Relaxed structures: Hf2Nb2C3

One point defect at a time was put into Hf2Nb2C3: C vacancy (next to 3 Hf and 3 Nb); Nb interstitial; Hf interstitial. The perfect cell has 35 atoms. Its lattice was held, and the atoms relaxed.

A neutral C vacancy (next to 3 Hf and 3 Nb) in Hf2Nb2C3 (P-1), 35-atom cell, relaxed in r2SCAN:
34
Lattice="-5.4037 4.8582 0.01 -4.1612 -4.8582 -5.3612 -1.2425 -6.4776 5.3712" pbc="T T T"
C -9.548 0.001 -5.307
Hf -5.635 -3.233 -4.651
C -7.175 -1.615 -3.994
Nb -8.511 -3.237 -3.423
Nb -8.51 0.002 -3.41
Nb -6.435 -4.863 -1.915
Nb -6.42 -1.67 -1.93
Nb -6.417 1.683 -1.921
C -7.795 -6.483 -1.336
C -7.798 -3.244 -1.344
C -2.393 -1.614 -1.34
Hf -3.981 -6.528 -0.713
Hf -9.331 -4.873 -0.706
Hf -3.989 -3.184 -0.725
Hf -3.932 0.011 -0.702
C -5.403 -8.096 0.002
C -5.388 -4.86 -0.007
C -5.414 -1.612 -0.006
C -5.41 1.616 -0.007
Hf -6.895 -6.469 0.727
Hf -6.891 -3.226 0.72
Hf -1.486 -1.639 0.719
Hf -6.832 -0.003 0.826
C -3.019 -6.47 1.339
C -3.017 -3.25 1.334
C -8.418 -4.86 1.37
C -3.017 -0.001 1.353
Nb -4.342 -8.107 1.943
Nb -4.347 -4.854 1.909
Nb -4.348 -1.618 1.93
Nb -2.289 -6.482 3.449
Nb -2.298 -3.24 3.442
C -3.634 -4.858 4.019
Hf -5.183 -3.241 4.675

A neutral C vacancy (next to 3 Hf and 3 Nb) in Hf2Nb2C3 (P-1), 35-atom cell, relaxed in PBEsol:
34
Lattice="-5.3656 4.8233 0.0034 -4.1384 -4.8233 -5.3313 -1.2272 -6.431 5.3346" pbc="T T T"
C -9.487 0.001 -5.287
Hf -5.602 -3.208 -4.627
C -7.136 -1.601 -3.973
Nb -8.459 -3.212 -3.409
Nb -8.466 0.001 -3.4
Nb -6.391 -4.826 -1.915
Nb -6.367 -1.651 -1.928
Nb -6.365 1.662 -1.92
C -7.738 -6.436 -1.338
C -7.742 -3.218 -1.345
C -2.375 -1.605 -1.336
Hf -3.949 -6.478 -0.71
Hf -9.266 -4.836 -0.712
Hf -3.954 -3.165 -0.72
Hf -3.902 0.01 -0.699
C -5.365 -8.037 -0.002
C -5.35 -4.824 -0.015
C -5.373 -1.603 -0.009
C -5.371 1.604 -0.01
Hf -6.846 -6.423 0.712
Hf -6.842 -3.205 0.705
Hf -1.474 -1.627 0.709
Hf -6.792 -0.005 0.79
C -2.999 -6.425 1.331
C -2.997 -3.226 1.327
C -2.996 0 1.343
C -8.363 -4.826 1.355
Nb -4.315 -8.049 1.929
Nb -4.321 -4.819 1.898
Nb -4.319 -1.608 1.916
Nb -2.265 -6.435 3.422
Nb -2.272 -3.216 3.413
C -3.599 -4.822 3.987
Hf -5.138 -3.219 4.638

A neutral Nb interstitial in Hf2Nb2C3 (P-1), 35-atom cell, relaxed in r2SCAN:
{"group": "P-1", "cell": {"a": 7.266, "b": 8.346, "c": 8.506, "alpha": 83.66, "beta": 66.44, "gamma": 88.89}, "sites": [["C", "1h", 0.5, 0.5, 0.5], ["C", "2i", 0.0707, 0.5555, 0.7999], ["C", "2i", 0.0993, 0.0986, 0.0989], ["C", "2i", 0.1429, 0.6583, 0.4158], ["C", "2i", 0.2495, 0.7441, 0.0051], ["C", "2i", 0.2985, 0.3034, 0.2946], ["C", "2i", 0.3529, 0.8549, 0.5972], ["C", "2i", 0.4467, 0.9484, 0.2034], ["Hf", "2i", 0.0253, 0.7902, 0.6472], ["Hf", "2i", 0.19, 0.4137, 0.5499], ["Hf", "2i", 0.2233, 0.9796, 0.8487], ["Hf", "2i", 0.3787, 0.6279, 0.7443], ["Hf", "2i", 0.4212, 0.1709, 0.0488], ["Nb", "1e", 0.5, 0.5, 0], ["Nb", "2i", 0.0571, 0.326, 0.9705], ["Nb", "2i", 0.1437, 0.8748, 0.2358], ["Nb", "2i", 0.1883, 0.5309, 0.2086], ["Nb", "2i", 0.3496, 0.073, 0.4322], ["Nb", "2i", 0.446, 0.7252, 0.3647]]}

A neutral Nb interstitial in Hf2Nb2C3 (P-1), 35-atom cell, relaxed in PBEsol:
{"group": "P-1", "cell": {"a": 7.215, "b": 8.295, "c": 8.445, "alpha": 83.73, "beta": 66.38, "gamma": 88.97}, "sites": [["C", "1h", 0.5, 0.5, 0.5], ["C", "2i", 0.0713, 0.5555, 0.7998], ["C", "2i", 0.0995, 0.0984, 0.0986], ["C", "2i", 0.1422, 0.6586, 0.4164], ["C", "2i", 0.2484, 0.7439, 0.0061], ["C", "2i", 0.2984, 0.3034, 0.2939], ["C", "2i", 0.3536, 0.8549, 0.5966], ["C", "2i", 0.446, 0.9484, 0.2039], ["Hf", "2i", 0.0252, 0.7898, 0.6483], ["Hf", "2i", 0.1897, 0.414, 0.5497], ["Hf", "2i", 0.2235, 0.9791, 0.8489], ["Hf", "2i", 0.3793, 0.628, 0.7443], ["Hf", "2i", 0.4215, 0.1708, 0.0483], ["Nb", "1e", 0.5, 0.5, 0], ["Nb", "2i", 0.058, 0.3265, 0.9697], ["Nb", "2i", 0.1431, 0.8748, 0.2366], ["Nb", "2i", 0.1881, 0.5311, 0.2088], ["Nb", "2i", 0.3487, 0.0734, 0.4326], ["Nb", "2i", 0.4467, 0.725, 0.3643]]}

A neutral Hf interstitial in Hf2Nb2C3 (P-1), 35-atom cell, relaxed in r2SCAN:
36
Lattice="-5.4037 4.8582 0.01 -4.1612 -4.8582 -5.3612 -1.2425 -6.4776 5.3712" pbc="T T T"
Hf -5.769 -3.212 -4.695
C -7.331 -1.608 -4.042
Nb -8.636 -3.212 -3.387
Nb -8.678 0.107 -3.399
C -4.846 -3.21 -2.728
Nb -6.315 -1.521 -2.156
Nb -6.304 -4.883 -2.149
Nb -6.577 1.562 -1.821
C -7.894 -6.488 -1.368
C -2.508 -1.638 -1.303
C -7.91 -0.028 -1.336
Hf -9.59 -4.952 -0.853
Hf -4.186 -6.368 -0.769
Hf -4.038 -3.226 -0.676
Hf -4.068 -0.018 -0.679
Hf -7.385 -3.2 -0.402
C -5.53 -8.066 -0.024
C -5.618 -4.739 0.044
C -0.138 -0.019 -0.013
C -5.582 -1.723 0.066
C -5.503 1.595 0.077
Hf -7.042 -6.394 0.662
Hf -1.564 -1.655 0.74
Hf -6.98 -0.082 0.723
C -3.053 -6.589 1.286
C -8.495 -4.772 1.29
C -3.131 0.045 1.313
C -3.081 -3.281 1.401
Hf -6.572 -3.264 1.745
Nb -4.505 -8.175 1.893
Nb -4.377 -4.925 1.958
Nb -4.361 -1.59 1.978
Nb -2.465 -6.485 3.522
Nb -2.384 -3.244 3.465
C -3.796 -4.846 3.998
Hf -5.304 -3.251 4.645

A neutral Hf interstitial in Hf2Nb2C3 (P-1), 35-atom cell, relaxed in PBEsol:
36
Lattice="-5.3656 4.8233 0.0034 -4.1384 -4.8233 -5.3313 -1.2272 -6.431 5.3346" pbc="T T T"
Hf -5.737 -3.188 -4.671
C -7.284 -1.594 -4.024
Nb -8.582 -3.188 -3.378
Nb -8.62 0.105 -3.389
C -4.818 -3.19 -2.713
Nb -6.258 -4.851 -2.136
Nb -6.268 -1.512 -2.144
Nb -6.534 1.549 -1.823
C -7.835 -6.433 -1.372
C -2.492 -1.626 -1.304
C -7.852 -0.037 -1.338
Hf -9.524 -4.918 -0.851
Hf -4.161 -6.318 -0.763
Hf -4.006 -3.205 -0.676
Hf -4.042 -0.019 -0.685
Hf -7.353 -3.178 -0.401
C -5.487 -8.009 -0.035
C -5.583 -4.699 0.04
C -0.138 -0.02 -0.01
C -5.549 -1.718 0.06
C -5.462 1.584 0.066
Hf -6.991 -6.354 0.652
Hf -1.553 -1.641 0.727
Hf -6.929 -0.076 0.71
C -3.029 -6.546 1.277
C -8.428 -4.734 1.272
C -3.106 0.046 1.301
C -3.06 -3.256 1.386
Hf -6.512 -3.239 1.732
Nb -4.476 -8.117 1.887
Nb -4.344 -4.899 1.933
Nb -4.327 -1.572 1.952
Nb -2.364 -3.22 3.434
Nb -2.442 -6.434 3.492
C -3.762 -4.81 3.965
Hf -5.258 -3.225 4.608
